Relaxed structures: PbSe

Films of PbSe with (10-10) faces were cut to different thicknesses. Each has the bulk's composition, and bare surfaces. The in-plane lattice was held at the bulk's, and all atoms relaxed.

PbSe (P63/mmc), relaxed in r2SCAN+rVV10:
{"group": "P6_3/mmc", "cell": {"a": 4.236, "c": 7.54}, "sites": [["Pb", "2a", 0, 0, 0], ["Se", "2d", "1/3", "2/3", 0.75]]}

The (10-10) surface of PbSe (P63/mmc), 3.6 Å film, relaxed in r2SCAN:
4
Lattice="4.2728 0 0 0 7.5578 0 0 0 15.4323" pbc="T T F"
Se 0 1.985 6.941
Pb 2.136 0.096 7.716
Pb 2.136 3.875 7.716
Se 0 5.764 8.491

The (10-10) surface of PbSe (P63/mmc), 3.6 Å film, relaxed in PBEsol:
4
Lattice="4.2128 0 0 0 7.4835 0 0 0 15.4323" pbc="T T F"
Se 0 1.966 6.928
Pb 2.106 0.095 7.716
Pb 2.106 3.837 7.716
Se 0 5.708 8.504

The (10-10) surface of PbSe (P63/mmc), 3.6 Å film, relaxed in r2SCAN+rVV10:
4
Lattice="4.2363 0 0 0 7.5398 0 0 0 15.4323" pbc="T T F"
Se 0 1.981 6.915
Pb 2.118 0.096 7.716
Pb 2.118 3.866 7.716
Se 0 5.751 8.517

The (10-10) surface of PbSe (P63/mmc), 7.3 Å film, relaxed in r2SCAN:
8
Lattice="4.2728 0 0 0 7.5578 0 0 0 19.0807" pbc="T T F"
Se 0 1.986 6.556
Pb 2.136 0.24 7.687
Pb 2.136 3.732 7.688
Se 0 5.764 9.137
Se 2.136 1.986 9.944
Pb 0 4.018 11.393
Pb 0 7.51 11.393
Se 2.136 5.764 12.524

The (10-10) surface of PbSe (P63/mmc), 7.3 Å film, relaxed in PBEsol:
8
Lattice="4.2128 0 0 0 7.4835 0 0 0 19.0807" pbc="T T F"
Se 0 1.966 6.593
Pb 2.106 0.223 7.717
Pb 2.106 3.71 7.718
Se 0 5.707 9.102
Se 2.106 1.966 9.979
Pb 0 3.964 11.363
Pb 0 7.45 11.363
Se 2.106 5.707 12.488

The (10-10) surface of PbSe (P63/mmc), 7.3 Å film, relaxed in r2SCAN+rVV10:
8
Lattice="4.2363 0 0 0 7.5398 0 0 0 19.0807" pbc="T T F"
Se 0 1.981 6.563
Pb 2.118 0.231 7.692
Pb 2.118 3.732 7.692
Se 0 5.75 9.14
Se 2.118 1.981 9.941
Pb 0 3.999 11.388
Pb 0 7.501 11.389
Se 2.118 5.75 12.518

The (10-10) surface of PbSe (P63/mmc), 10.9 Å film, relaxed in r2SCAN:
12
Lattice="4.2728 0 0 0 7.5578 0 0 0 22.7291" pbc="T T F"
Se 0 1.987 6.646
Pb 2.136 0.194 7.682
Pb 2.136 3.782 7.685
Se 0 5.764 8.994
Se 2.136 1.986 10.044
Pb 0 0.096 11.365
Pb 0 3.875 11.365
Se 2.136 5.764 12.685
Se 0 1.986 13.735
Pb 2.136 3.967 15.044
Pb 2.136 7.555 15.048
Se 0 5.763 16.083

The (10-10) surface of PbSe (P63/mmc), 10.9 Å film, relaxed in PBEsol:
12
Lattice="4.2128 0 0 0 7.4835 0 0 0 22.7291" pbc="T T F"
Se 0 1.966 6.693
Pb 2.106 0.178 7.727
Pb 2.106 3.755 7.728
Se 0 5.708 9.01
Se 2.106 1.966 10.07
Pb 0 0.095 11.365
Pb 0 3.837 11.365
Se 2.106 5.708 12.659
Se 0 1.966 13.719
Pb 2.106 0.012 15.002
Pb 2.106 3.919 15.001
Se 0 5.707 16.036

The (10-10) surface of PbSe (P63/mmc), 10.9 Å film, relaxed in r2SCAN+rVV10:
12
Lattice="4.2363 0 0 0 7.5398 0 0 0 22.7291" pbc="T T F"
Se 0 1.982 6.663
Pb 2.118 0.186 7.696
Pb 2.118 3.78 7.699
Se 0 5.75 9.01
Se 2.118 1.981 10.048
Pb 0 0.096 11.365
Pb 0 3.866 11.365
Se 2.118 5.75 12.681
Se 0 1.981 13.719
Pb 2.118 0.006 15.033
Pb 2.118 3.951 15.03
Se 0 5.75 16.066

The (10-10) surface of PbSe (P63/mmc), 14.6 Å film, relaxed in r2SCAN:
16
Lattice="4.2728 0 0 0 7.5578 0 0 0 26.3775" pbc="T T F"
Se 0 1.986 6.532
Pb 2.136 0.216 7.605
Pb 2.136 3.762 7.609
Se 0 5.762 8.963
Se 2.136 1.986 9.925
Pb 0 0.038 11.273
Pb 0 3.94 11.275
Se 2.136 5.767 12.496
Se 0 1.983 13.881
Pb 2.136 0.154 15.105
Pb 2.136 3.809 15.103
Se 0 5.763 16.453
Se 2.136 1.987 17.414
Pb 0 3.988 18.768
Pb 0 7.533 18.772
Se 2.136 5.764 19.846

The (10-10) surface of PbSe (P63/mmc), 14.6 Å film, relaxed in PBEsol:
16
Lattice="4.2128 0 0 0 7.4835 0 0 0 26.3775" pbc="T T F"
Se 0 1.966 6.642
Pb 2.106 0.194 7.703
Pb 2.106 3.74 7.703
Se 0 5.707 9.006
Se 2.106 1.967 10.021
Pb 0 0.051 11.322
Pb 0 3.883 11.323
Se 2.106 5.709 12.544
Se 0 1.965 13.834
Pb 2.106 0.139 15.056
Pb 2.106 3.791 15.055
Se 0 5.707 16.357
Se 2.106 1.966 17.372
Pb 0 3.934 18.675
Pb 0 7.48 18.675
Se 2.106 5.707 19.735

The (10-10) surface of PbSe (P63/mmc), 14.6 Å film, relaxed in r2SCAN+rVV10:
16
Lattice="4.2363 0 0 0 7.5398 0 0 0 26.3775" pbc="T T F"
Se 0 1.982 6.581
Pb 2.118 0.207 7.646
Pb 2.118 3.765 7.651
Se 0 5.749 8.995
Se 2.118 1.983 9.964
Pb 0 0.043 11.3
Pb 0 3.918 11.299
Se 2.118 5.753 12.521
Se 0 1.979 13.857
Pb 2.118 0.148 15.078
Pb 2.118 3.813 15.078
Se 0 5.748 16.413
Se 2.118 1.982 17.383
Pb 0 3.967 18.727
Pb 0 7.525 18.731
Se 2.118 5.749 19.797
